Relaxed structures: CrMn2Ga

Biaxial strain was applied to CrMn2Ga in the (001) plane. Positive strain is tensile. The atoms and the rest of the lattice relaxed, so that the only stress is the imposed one.

CrMn2Ga (Fm-3m), spin-polarized, relaxed in r2SCAN (our DFT code) (doubtful):
{"group": "Fm-3m", "cell": {"a": 6.267}, "sites": [["Cr", "4a", 0, 0, 0], ["Ga", "4b", 0, 0, 0.5], ["Mn", "8c", 0.25, 0.25, 0.25]]}

CrMn2Ga (Fm-3m), spin-polarized, relaxed in SOGGA (VASP) (doubtful):
{"group": "Fm-3m", "cell": {"a": 5.652}, "sites": [["Cr", "4a", 0, 0, 0], ["Ga", "4b", 0, 0, 0.5], ["Mn", "8c", 0.25, 0.25, 0.25]]}

CrMn2Ga (Fm-3m), -1.2% biaxial strain in the (001) plane, spin-polarized, relaxed in r2SCAN (our DFT code) (doubtful: the run may have ended in a false, metastable or unconverged electronic or spin state):
{"group": "I4/mmm", "cell": {"a": 4.291, "c": 6.746}, "sites": [["Cr", "2a", 0, 0, 0], ["Ga", "2b", 0, 0, 0.5], ["Mn", "4d", 0, 0.5, 0.25]]}

CrMn2Ga (Fm-3m), -1.2% biaxial strain in the (001) plane, spin-polarized, relaxed in PBEsol (our DFT code) (doubtful):
{"group": "I4/mmm", "cell": {"a": 3.956, "c": 5.746}, "sites": [["Cr", "2a", 0, 0, 0], ["Ga", "2b", 0, 0, 0.5], ["Mn", "4d", 0, 0.5, 0.25]]}

CrMn2Ga (Fm-3m), -1.2% biaxial strain in the (001) plane, spin-polarized, relaxed in SOGGA (VASP) (doubtful):
{"group": "I4/mmm", "cell": {"a": 3.948, "c": 5.733}, "sites": [["Cr", "2a", 0, 0, 0], ["Ga", "2b", 0, 0, 0.5], ["Mn", "4d", 0, 0.5, 0.25]]}

CrMn2Ga (Fm-3m), +1.2% biaxial strain in the (001) plane, spin-polarized, relaxed in r2SCAN (our DFT code) (doubtful: the run may have ended in a false, metastable or unconverged electronic or spin state):
{"group": "I4/mmm", "cell": {"a": 4.395, "c": 6.367}, "sites": [["Cr", "2a", 0, 0, 0], ["Ga", "2b", 0, 0, 0.5], ["Mn", "4d", 0, 0.5, 0.25]]}

CrMn2Ga (Fm-3m), +1.2% biaxial strain in the (001) plane, spin-polarized, relaxed in PBEsol (our DFT code) (doubtful):
{"group": "I4/mmm", "cell": {"a": 4.052, "c": 5.589}, "sites": [["Cr", "2a", 0, 0, 0], ["Ga", "2b", 0, 0, 0.5], ["Mn", "4d", 0, 0.5, 0.25]]}

CrMn2Ga (Fm-3m), +1.2% biaxial strain in the (001) plane, spin-polarized, relaxed in SOGGA (VASP) (doubtful):
{"group": "I4/mmm", "cell": {"a": 4.044, "c": 5.579}, "sites": [["Cr", "2a", 0, 0, 0], ["Ga", "2b", 0, 0, 0.5], ["Mn", "4d", 0, 0.5, 0.25]]}

CrMn2Ga (Fm-3m), +2.4% biaxial strain in the (001) plane, spin-polarized, relaxed in r2SCAN (our DFT code) (doubtful):
{"group": "I4/mmm", "cell": {"a": 4.447, "c": 6.224}, "sites": [["Cr", "2a", 0, 0, 0], ["Ga", "2b", 0, 0, 0.5], ["Mn", "4d", 0, 0.5, 0.25]]}

CrMn2Ga (Fm-3m), +2.4% biaxial strain in the (001) plane, spin-polarized, relaxed in PBEsol (our DFT code) (doubtful):
{"group": "I4/mmm", "cell": {"a": 4.1, "c": 5.521}, "sites": [["Cr", "2a", 0, 0, 0], ["Ga", "2b", 0, 0, 0.5], ["Mn", "4d", 0, 0.5, 0.25]]}

CrMn2Ga (Fm-3m), +2.4% biaxial strain in the (001) plane, spin-polarized, relaxed in SOGGA (VASP) (doubtful):
{"group": "I4/mmm", "cell": {"a": 4.092, "c": 5.512}, "sites": [["Cr", "2a", 0, 0, 0], ["Ga", "2b", 0, 0, 0.5], ["Mn", "4d", 0, 0.5, 0.25]]}

CrMn2Ga (Fm-3m), +2.4% biaxial strain in the (001) plane, other dimensions held, spin-polarized, relaxed in r2SCAN (our DFT code) (doubtful: the run may have ended in a false, metastable or unconverged electronic or spin state):
{"group": "I4/mmm", "cell": {"a": 4.447, "c": 6.142}, "sites": [["Cr", "2a", 0, 0, 0], ["Ga", "2b", 0, 0, 0.5], ["Mn", "4d", 0, 0.5, 0.25]]}

CrMn2Ga (Fm-3m), +2.4% biaxial strain in the (001) plane, other dimensions held, spin-polarized, relaxed in PBEsol (our DFT code) (doubtful):
{"group": "I4/mmm", "cell": {"a": 4.1, "c": 5.663}, "sites": [["Cr", "2a", 0, 0, 0], ["Ga", "2b", 0, 0, 0.5], ["Mn", "4d", 0, 0.5, 0.25]]}

CrMn2Ga (Fm-3m), +2.4% biaxial strain in the (001) plane, other dimensions held, spin-polarized, relaxed in SOGGA (VASP) (doubtful):
{"group": "I4/mmm", "cell": {"a": 4.092, "c": 5.652}, "sites": [["Cr", "2a", 0, 0, 0], ["Ga", "2b", 0, 0, 0.5], ["Mn", "4d", 0, 0.5, 0.25]]}
